Relaxed structures: Hf3Ta2NbN6

In Hf3Ta2NbN6, one N atom in 24 (site 4 of 6) was replaced by C or O. All runs used one cell of 48 atoms, in which the atoms and the lattice relaxed.

Hf3Ta2NbN6 (P3m1), relaxed in HSE06:
{"group": "P3m1", "cell": {"a": 3.034, "c": 16.529}, "sites": [["Hf", "1a", 0, 0, 0.4143], ["Hf", "1c", "2/3", "1/3", 0.2519], ["Hf", "1c", "2/3", "1/3", 0.9172], ["N", "1b", "1/3", "2/3", 0.003], ["N", "1b", "1/3", "2/3", 0.1652], ["N", "1b", "1/3", "2/3", 0.3336], ["N", "1b", "1/3", "2/3", 0.5023], ["N", "1b", "1/3", "2/3", 0.6663], ["N", "1b", "1/3", "2/3", 0.8297], ["Nb", "1a", 0, 0, 0.0838], ["Ta", "1a", 0, 0, 0.7501], ["Ta", "1c", "2/3", "1/3", 0.5825]]}

Hf3Ta2NbN6 (P3m1), relaxed in HSEsol:
{"group": "P3m1", "cell": {"a": 3.017, "c": 16.412}, "sites": [["Hf", "1a", 0, 0, 0.4144], ["Hf", "1c", "2/3", "1/3", 0.2519], ["Hf", "1c", "2/3", "1/3", 0.9171], ["N", "1b", "1/3", "2/3", 0.0029], ["N", "1b", "1/3", "2/3", 0.1652], ["N", "1b", "1/3", "2/3", 0.3336], ["N", "1b", "1/3", "2/3", 0.5023], ["N", "1b", "1/3", "2/3", 0.6664], ["N", "1b", "1/3", "2/3", 0.8298], ["Nb", "1a", 0, 0, 0.0837], ["Ta", "1a", 0, 0, 0.7501], ["Ta", "1c", "2/3", "1/3", 0.5825]]}

C substituting for N (site 4 of 6) in Hf3Ta2NbN6 (P3m1), 1 in 24, relaxed in r2SCAN:
{"group": "P3m1", "cell": {"a": 6.094, "c": 16.57}, "sites": [["C", "1a", 0, 0, 0.4977], ["Hf", "1b", "1/3", "2/3", 0.5858], ["Hf", "1c", "2/3", "1/3", 0.0831], ["Hf", "1c", "2/3", "1/3", 0.7472], ["Hf", "3d", 0.1665, 0.3329, 0.7477], ["Hf", "3d", 0.1666, 0.3332, 0.0831], ["Hf", "3d", 0.3324, 0.1662, 0.5844], ["N", "1a", 0, 0, 0.1701], ["N", "1a", 0, 0, 0.3328], ["N", "1a", 0, 0, 0.6676], ["N", "1a", 0, 0, 0.8347], ["N", "1a", 0, 0, 0.9978], ["N", "3d", 0, 0.5, 0.4976], ["N", "3d", 0.0002, 0.5001, 0.8346], ["N", "3d", 0.0003, 0.5002, 0.1703], ["N", "3d", 0.0009, 0.5004, 0.6662], ["N", "3d", 0.5, 0, 0.9978], ["N", "3d", 0.501, 0.002, 0.3332], ["Nb", "1b", "1/3", "2/3", 0.9164], ["Nb", "3d", 0.3335, 0.1668, 0.9163], ["Ta", "1b", "1/3", "2/3", 0.2504], ["Ta", "1c", "2/3", "1/3", 0.4173], ["Ta", "3d", 0.1661, 0.3322, 0.4185], ["Ta", "3d", 0.3336, 0.1668, 0.25]]}

C substituting for N (site 4 of 6) in Hf3Ta2NbN6 (P3m1), 1 in 24, relaxed in PBEsol:
{"group": "P3m1", "cell": {"a": 6.068, "c": 16.431}, "sites": [["C", "1a", 0, 0, 0.4971], ["Hf", "1b", "1/3", "2/3", 0.5851], ["Hf", "1c", "2/3", "1/3", 0.0832], ["Hf", "1c", "2/3", "1/3", 0.7479], ["Hf", "3d", 0.1665, 0.333, 0.7483], ["Hf", "3d", 0.1666, 0.3333, 0.0833], ["Hf", "3d", 0.3326, 0.1663, 0.584], ["N", "1a", 0, 0, 0.17], ["N", "1a", 0, 0, 0.3326], ["N", "1a", 0, 0, 0.6676], ["N", "1a", 0, 0, 0.8355], ["N", "1a", 0, 0, 0.9978], ["N", "3d", 0.0001, 0.5, 0.4969], ["N", "3d", 0.0001, 0.5001, 0.8354], ["N", "3d", 0.0004, 0.5002, 0.1702], ["N", "3d", 0.001, 0.5005, 0.6664], ["N", "3d", 0.5, 0, 0.9978], ["N", "3d", 0.501, 0.002, 0.333], ["Nb", "1b", "1/3", "2/3", 0.9168], ["Nb", "3d", 0.3336, 0.1668, 0.9167], ["Ta", "1b", "1/3", "2/3", 0.2503], ["Ta", "1c", "2/3", "1/3", 0.4169], ["Ta", "3d", 0.1663, 0.3325, 0.4179], ["Ta", "3d", 0.3335, 0.1668, 0.2498]]}

C substituting for N (site 4 of 6) in Hf3Ta2NbN6 (P3m1), 1 in 24, relaxed in HSE06:
{"group": "P3m1", "cell": {"a": 6.081, "c": 16.496}, "sites": [["C", "1a", 0, 0, 0.498], ["Hf", "1b", "1/3", "2/3", 0.586], ["Hf", "1c", "2/3", "1/3", 0.0829], ["Hf", "1c", "2/3", "1/3", 0.7471], ["Hf", "3d", 0.1665, 0.333, 0.7477], ["Hf", "3d", 0.1665, 0.3331, 0.083], ["Hf", "3d", 0.3323, 0.1662, 0.5847], ["N", "1a", 0, 0, 0.1701], ["N", "1a", 0, 0, 0.3327], ["N", "1a", 0, 0, 0.6678], ["N", "1a", 0, 0, 0.8351], ["N", "1a", 0, 0, 0.9973], ["N", "3d", 0, 0.5, 0.9972], ["N", "3d", 0.0003, 0.5002, 0.1703], ["N", "3d", 0.0003, 0.5002, 0.8349], ["N", "3d", 0.0007, 0.5003, 0.6663], ["N", "3d", 0.5, 0, 0.4978], ["N", "3d", 0.501, 0.002, 0.3331], ["Nb", "1b", "1/3", "2/3", 0.9165], ["Nb", "3d", 0.3335, 0.1668, 0.9163], ["Ta", "1b", "1/3", "2/3", 0.2504], ["Ta", "1c", "2/3", "1/3", 0.4173], ["Ta", "3d", 0.1663, 0.3325, 0.4183], ["Ta", "3d", 0.3336, 0.1668, 0.2499]]}

C substituting for N (site 4 of 6) in Hf3Ta2NbN6 (P3m1), 1 in 24, relaxed in HSEsol:
{"group": "P3m1", "cell": {"a": 6.046, "c": 16.388}, "sites": [["C", "1a", 0, 0, 0.498], ["Hf", "1b", "1/3", "2/3", 0.5859], ["Hf", "1c", "2/3", "1/3", 0.0829], ["Hf", "1c", "2/3", "1/3", 0.7472], ["Hf", "3d", 0.1665, 0.333, 0.7477], ["Hf", "3d", 0.1666, 0.3331, 0.083], ["Hf", "3d", 0.3325, 0.1662, 0.5847], ["N", "1a", 0, 0, 0.17], ["N", "1a", 0, 0, 0.3327], ["N", "1a", 0, 0, 0.6678], ["N", "1a", 0, 0, 0.8351], ["N", "1a", 0, 0, 0.9973], ["N", "3d", 0, 0.5, 0.9973], ["N", "3d", 0, 0.5, 0.4978], ["N", "3d", 0.0003, 0.5001, 0.1703], ["N", "3d", 0.0003, 0.5001, 0.8349], ["N", "3d", 0.0007, 0.5004, 0.6664], ["N", "3d", 0.501, 0.002, 0.3331], ["Nb", "1b", "1/3", "2/3", 0.9166], ["Nb", "3d", 0.3335, 0.1668, 0.9164], ["Ta", "1b", "1/3", "2/3", 0.2503], ["Ta", "1c", "2/3", "1/3", 0.4172], ["Ta", "3d", 0.1664, 0.3327, 0.4182], ["Ta", "3d", 0.3336, 0.1668, 0.2499]]}

O substituting for N (site 4 of 6) in Hf3Ta2NbN6 (P3m1), 1 in 24, relaxed in r2SCAN:
{"group": "P3m1", "cell": {"a": 6.068, "c": 16.69}, "sites": [["Hf", "1b", "1/3", "2/3", 0.5851], ["Hf", "1c", "2/3", "1/3", 0.0829], ["Hf", "1c", "2/3", "1/3", 0.7499], ["Hf", "3d", 0.1664, 0.3328, 0.7488], ["Hf", "3d", 0.1666, 0.3333, 0.0828], ["Hf", "3d", 0.3379, 0.1689, 0.5871], ["N", "1a", 0, 0, 0.1698], ["N", "1a", 0, 0, 0.3339], ["N", "1a", 0, 0, 0.6659], ["N", "1a", 0, 0, 0.8354], ["N", "1a", 0, 0, 0.9978], ["N", "3d", 0.0001, 0.5, 0.9978], ["N", "3d", 0.0001, 0.5, 0.6671], ["N", "3d", 0.0003, 0.5002, 0.8355], ["N", "3d", 0.0007, 0.5004, 0.4966], ["N", "3d", 0.0008, 0.5004, 0.333], ["N", "3d", 0.5001, 0.0002, 0.1697], ["Nb", "1b", "1/3", "2/3", 0.9165], ["Nb", "3d", 0.3333, 0.1666, 0.9167], ["O", "1a", 0, 0, 0.4973], ["Ta", "1b", "1/3", "2/3", 0.2488], ["Ta", "1c", "2/3", "1/3", 0.4173], ["Ta", "3d", 0.1693, 0.3386, 0.4155], ["Ta", "3d", 0.333, 0.1665, 0.2492]]}

O substituting for N (site 4 of 6) in Hf3Ta2NbN6 (P3m1), 1 in 24, relaxed in PBEsol:
{"group": "P3m1", "cell": {"a": 6.044, "c": 16.538}, "sites": [["Hf", "1b", "1/3", "2/3", 0.5847], ["Hf", "1c", "2/3", "1/3", 0.083], ["Hf", "1c", "2/3", "1/3", 0.7501], ["Hf", "3d", 0.1665, 0.3329, 0.7491], ["Hf", "3d", 0.1666, 0.3333, 0.0829], ["Hf", "3d", 0.3377, 0.1688, 0.5867], ["N", "1a", 0, 0, 0.1699], ["N", "1a", 0, 0, 0.3339], ["N", "1a", 0, 0, 0.6658], ["N", "1a", 0, 0, 0.836], ["N", "1a", 0, 0, 0.9978], ["N", "3d", 0, 0.5, 0.9978], ["N", "3d", 0.0003, 0.5002, 0.8362], ["N", "3d", 0.0005, 0.5002, 0.4962], ["N", "3d", 0.0007, 0.5003, 0.3328], ["N", "3d", 0.5, 0, 0.6671], ["N", "3d", 0.5001, 0.0002, 0.1698], ["Nb", "1b", "1/3", "2/3", 0.9168], ["Nb", "3d", 0.3333, 0.1666, 0.917], ["O", "1a", 0, 0, 0.4966], ["Ta", "1b", "1/3", "2/3", 0.2489], ["Ta", "1c", "2/3", "1/3", 0.417], ["Ta", "3d", 0.1692, 0.3384, 0.4152], ["Ta", "3d", 0.3331, 0.1665, 0.2492]]}

O substituting for N (site 4 of 6) in Hf3Ta2NbN6 (P3m1), 1 in 24, relaxed in HSE06:
{"group": "P3m1", "cell": {"a": 6.055, "c": 16.619}, "sites": [["Hf", "1b", "1/3", "2/3", 0.5854], ["Hf", "1c", "2/3", "1/3", 0.0827], ["Hf", "1c", "2/3", "1/3", 0.7501], ["Hf", "3d", 0.1663, 0.3327, 0.7489], ["Hf", "3d", 0.1666, 0.3333, 0.0826], ["Hf", "3d", 0.338, 0.169, 0.5872], ["N", "1a", 0, 0, 0.1699], ["N", "1a", 0, 0, 0.3339], ["N", "1a", 0, 0, 0.6662], ["N", "1a", 0, 0, 0.8358], ["N", "1a", 0, 0, 0.9972], ["N", "3d", 0.0001, 0.5, 0.9971], ["N", "3d", 0.0005, 0.5003, 0.8359], ["N", "3d", 0.0008, 0.5004, 0.4965], ["N", "3d", 0.001, 0.5005, 0.333], ["N", "3d", 0.5, 0.0001, 0.6674], ["N", "3d", 0.5001, 0.0002, 0.1698], ["Nb", "1b", "1/3", "2/3", 0.9164], ["Nb", "3d", 0.3333, 0.1666, 0.9167], ["O", "1a", 0, 0, 0.497], ["Ta", "1b", "1/3", "2/3", 0.2488], ["Ta", "1c", "2/3", "1/3", 0.4173], ["Ta", "3d", 0.1692, 0.3385, 0.4155], ["Ta", "3d", 0.3331, 0.1665, 0.2492]]}

O substituting for N (site 4 of 6) in Hf3Ta2NbN6 (P3m1), 1 in 24, relaxed in HSEsol:
{"group": "P3m1", "cell": {"a": 6.02, "c": 16.5}, "sites": [["Hf", "1b", "1/3", "2/3", 0.5853], ["Hf", "1c", "2/3", "1/3", 0.0827], ["Hf", "1c", "2/3", "1/3", 0.75], ["Hf", "3d", 0.1664, 0.3327, 0.7489], ["Hf", "3d", 0.1666, 0.3333, 0.0827], ["Hf", "3d", 0.3377, 0.1689, 0.587], ["N", "1a", 0, 0, 0.1698], ["N", "1a", 0, 0, 0.3339], ["N", "1a", 0, 0, 0.6661], ["N", "1a", 0, 0, 0.8358], ["N", "1a", 0, 0, 0.9973], ["N", "3d", 0.0001, 0.5, 0.9973], ["N", "3d", 0.0005, 0.5002, 0.8359], ["N", "3d", 0.0007, 0.5003, 0.4965], ["N", "3d", 0.0009, 0.5005, 0.333], ["N", "3d", 0.5001, 0.0001, 0.6673], ["N", "3d", 0.5001, 0.0002, 0.1697], ["Nb", "1b", "1/3", "2/3", 0.9165], ["Nb", "3d", 0.3333, 0.1666, 0.9167], ["O", "1a", 0, 0, 0.497], ["Ta", "1b", "1/3", "2/3", 0.2489], ["Ta", "1c", "2/3", "1/3", 0.4172], ["Ta", "3d", 0.1691, 0.3381, 0.4155], ["Ta", "3d", 0.3331, 0.1666, 0.2492]]}
